Relaxed structures: ZrNiCu

A uniaxial stress strained ZrNiCu along [1-100]. Positive strain is tensile. Indices refer to the conventional cell of the ordered crystal (P-62m). The atoms and the rest of the lattice relaxed, so that the only stress is the imposed one.

ZrNiCu (P-62m), relaxed in PBEsol (Quantum ESPRESSO) (doubtful):
{"group": "P-62m", "cell": {"a": 6.653, "c": 3.389}, "sites": [["Cu", "3f", 0, 0.2559, 0], ["Ni", "1b", 0, 0, 0.5], ["Ni", "2c", "1/3", "2/3", 0], ["Zr", "3g", 0, 0.6006, 0.5]]}

ZrNiCu (P-62m), -1.5% uniaxial strain along [1-100], relaxed in PBE (VASP):
{"group": "Amm2", "cell": {"a": 3.48, "b": 11.538, "c": 6.762}, "sites": [["Cu", "2a", 0, 0, 0.7449], ["Cu", "4d", 0, 0.1264, 0.1282], ["Ni", "2b", 0.5, 0, 0.9987], ["Ni", "4d", 0, 0.1669, 0.4998], ["Zr", "2b", 0.5, 0, 0.4008], ["Zr", "4e", 0.5, 0.2005, 0.7998]]}

ZrNiCu (P-62m), -0.75% uniaxial strain along [1-100], relaxed in PBE (VASP):
{"group": "Amm2", "cell": {"a": 3.457, "b": 11.625, "c": 6.766}, "sites": [["Cu", "2a", 0, 0, 0.7438], ["Cu", "4d", 0, 0.1274, 0.1285], ["Ni", "2b", 0.5, 0, 0.9993], ["Ni", "4d", 0, 0.1668, 0.4999], ["Zr", "2b", 0.5, 0, 0.4001], ["Zr", "4e", 0.5, 0.2001, 0.8]]}

ZrNiCu (P-62m), +0.75% uniaxial strain along [1-100], relaxed in PBE (VASP):
{"group": "Amm2", "cell": {"a": 3.417, "b": 11.801, "c": 6.762}, "sites": [["Cu", "2a", 0, 0, 0.2576], ["Cu", "4d", 0, 0.1295, 0.8715], ["Ni", "2b", 0.5, 0, 0.9993], ["Ni", "4d", 0, 0.1665, 0.4999], ["Zr", "2b", 0.5, 0, 0.601], ["Zr", "4e", 0.5, 0.1996, 0.1996]]}

ZrNiCu (P-62m), +1.5% uniaxial strain along [1-100], relaxed in PBE (VASP):
{"group": "Amm2", "cell": {"a": 3.397, "b": 11.889, "c": 6.759}, "sites": [["Cu", "2a", 0, 0, 0.2582], ["Cu", "4d", 0, 0.1305, 0.8715], ["Ni", "2b", 0.5, 0, 0.9984], ["Ni", "4d", 0, 0.1663, 0.4998], ["Zr", "2b", 0.5, 0, 0.6016], ["Zr", "4e", 0.5, 0.1993, 0.1995]]}

ZrNiCu (P-62m), +1.5% uniaxial strain along [1-100], relaxed in PBEsol (Quantum ESPRESSO) (doubtful):
{"group": "Amm2", "cell": {"a": 3.351, "b": 11.696, "c": 6.653}, "sites": [["Cu", "2a", 0, 0, 0.2574], ["Cu", "4d", 0, 0.13, 0.8719], ["Ni", "2b", 0.5, 0, 0.9985], ["Ni", "4d", 0, 0.1663, 0.4999], ["Zr", "2b", 0.5, 0, 0.6018], ["Zr", "4e", 0.5, 0.1991, 0.1993]]}

ZrNiCu (P-62m), +1.5% uniaxial strain along [1-100], relaxed in r2SCAN (GPAW):
{"group": "Amm2", "cell": {"a": 3.394, "b": 11.763, "c": 6.689}, "sites": [["Cu", "2a", 0, 0, 0.2549], ["Cu", "4d", 0, 0.1288, 0.8731], ["Ni", "2b", 0.5, 0, 0.9983], ["Ni", "4d", 0, 0.1664, 0.4999], ["Zr", "2b", 0.5, 0, 0.6007], ["Zr", "4e", 0.5, 0.1997, 0.2]]}

ZrNiCu (P-62m), +1.5% uniaxial strain along [1-100], other dimensions held, relaxed in PBE (VASP):
{"group": "Amm2", "cell": {"a": 3.437, "b": 11.889, "c": 6.763}, "sites": [["Cu", "2a", 0, 0, 0.2568], ["Cu", "4d", 0, 0.1298, 0.8722], ["Ni", "2b", 0.5, 0, 0.9985], ["Ni", "4d", 0, 0.1664, 0.4998], ["Zr", "2b", 0.5, 0, 0.6009], ["Zr", "4e", 0.5, 0.1996, 0.1999]]}
